Relaxed structures: LaPtAl

In LaPtAl, one Pt atom in 8 was replaced by Zn or Ir. All runs used one cell of 24 atoms, in which the atoms and the lattice relaxed.

LaPtAl (Pnma), relaxed in r2SCAN:
{"group": "Pnma", "cell": {"a": 7.3, "b": 4.57, "c": 7.831}, "sites": [["Al", "4c", 0.1388, 0.25, 0.5662], ["La", "4c", 0.0382, 0.25, 0.1761], ["Pt", "4c", 0.2126, 0.75, 0.3828]]}

Zn substituting for Pt in LaPtAl (Pnma), 1 in 8, relaxed in r2SCAN:
24
Lattice="-7.3987 4.539 0.0844 7.3987 4.539 -0.0844 0.0909 -4.539 -7.8201" pbc="T T T"
Al -2.602 1.135 -7.331
Al 4.87 1.135 -7.305
Pt 2.294 1.135 -6.985
Pt -5.188 1.135 -6.893
La -0.146 -1.135 -6.421
La -0.146 3.404 -6.421
La 3.517 3.433 -5.329
La -3.882 3.376 -5.244
Pt 5.886 1.135 -4.852
Zn -1.453 1.135 -4.721
Al 1.186 1.135 -4.528
Al 1.086 5.674 -4.446
Al -1.036 -1.205 -3.344
Al -1.036 3.475 -3.344
Pt 1.579 3.4 -3.067
Pt -5.82 3.408 -2.982
La 3.948 1.135 -2.599
La -3.526 1.135 -2.389
La 0.26 1.135 -1.456
La 0.278 5.674 -1.37
Pt -2.139 3.412 -0.852
Pt 5.26 3.397 -0.936
Al 2.65 3.367 -0.555
Al -4.749 3.441 -0.47

Zn substituting for Pt in LaPtAl (Pnma), 1 in 8, relaxed in PBEsol:
24
Lattice="-7.3473 4.5008 0.0668 7.3473 4.5008 -0.0668 0.0731 -4.5008 -7.6983" pbc="T T T"
Al -2.572 1.125 -7.2
Al 4.837 1.125 -7.185
Pt 2.271 1.125 -6.871
Pt -5.155 1.125 -6.789
La -0.155 -1.127 -6.333
La -0.155 3.377 -6.333
La -3.862 3.352 -5.157
La 3.485 3.399 -5.224
Pt 5.855 1.125 -4.763
Zn -1.444 1.125 -4.673
Al 1.183 1.125 -4.452
Al 1.098 5.626 -4.385
Al -1.057 -1.183 -3.285
Al -1.057 3.433 -3.285
Pt 1.544 3.369 -3.012
Pt -5.803 3.382 -2.946
La 3.921 1.125 -2.557
La -3.504 1.125 -2.392
La 0.252 1.125 -1.413
La 0.266 5.626 -1.336
Pt 5.207 3.373 -0.911
Pt -2.141 3.378 -0.844
Al 2.606 3.346 -0.55
Al -4.741 3.406 -0.483

Ir substituting for Pt in LaPtAl (Pnma), 1 in 8, relaxed in r2SCAN:
24
Lattice="-7.2357 4.5479 -0.005 7.2357 4.5479 0.005 -0.0054 -4.5479 -7.9054" pbc="T T T"
Al -2.634 1.137 -7.373
Al 4.605 1.137 -7.399
Pt -5.19 1.137 -6.974
Pt 2.047 1.137 -6.98
La -0.295 -1.088 -6.493
La -0.295 3.362 -6.493
La -3.877 3.406 -5.356
La 3.359 3.416 -5.351
Ir -1.61 1.137 -4.874
Pt 5.664 1.137 -4.891
Al 0.978 5.685 -4.487
Al 0.942 1.137 -4.44
Al -0.989 -1.091 -3.452
Al -0.989 3.365 -3.452
Pt -5.664 3.411 -3.02
Pt 1.571 3.411 -3.015
La -3.314 1.137 -2.586
La 3.893 1.137 -2.544
La 0.275 1.137 -1.365
La 0.281 5.685 -1.428
Pt -2.048 3.417 -0.939
Pt 5.188 3.405 -0.934
Al -4.6 3.398 -0.511
Al 2.636 3.424 -0.506

Ir substituting for Pt in LaPtAl (Pnma), 1 in 8, relaxed in PBEsol:
24
Lattice="-7.1624 4.4867 -0.0069 7.1624 4.4867 0.0069 -0.0075 -4.4867 -7.8586" pbc="T T T"
Al -2.586 1.122 -7.333
Al 4.583 1.122 -7.347
Pt -5.149 1.122 -6.954
Pt 2.017 1.122 -6.949
La -0.275 -1.074 -6.442
La -0.275 3.317 -6.442
La -3.82 3.357 -5.337
La 3.342 3.373 -5.33
Ir -1.603 1.122 -4.838
Pt 5.601 1.122 -4.838
Al 0.995 5.608 -4.462
Al 0.96 1.122 -4.422
Al -1.005 -1.084 -3.425
Al -1.005 3.327 -3.425
Pt -5.599 3.363 -3.023
Pt 1.563 3.367 -3.016
La -3.299 1.122 -2.557
La 3.832 1.122 -2.52
La 0.253 1.122 -1.372
La 0.259 5.608 -1.427
Pt -2.02 3.371 -0.916
Pt 5.143 3.359 -0.909
Al -4.58 3.354 -0.515
Al 2.582 3.376 -0.508
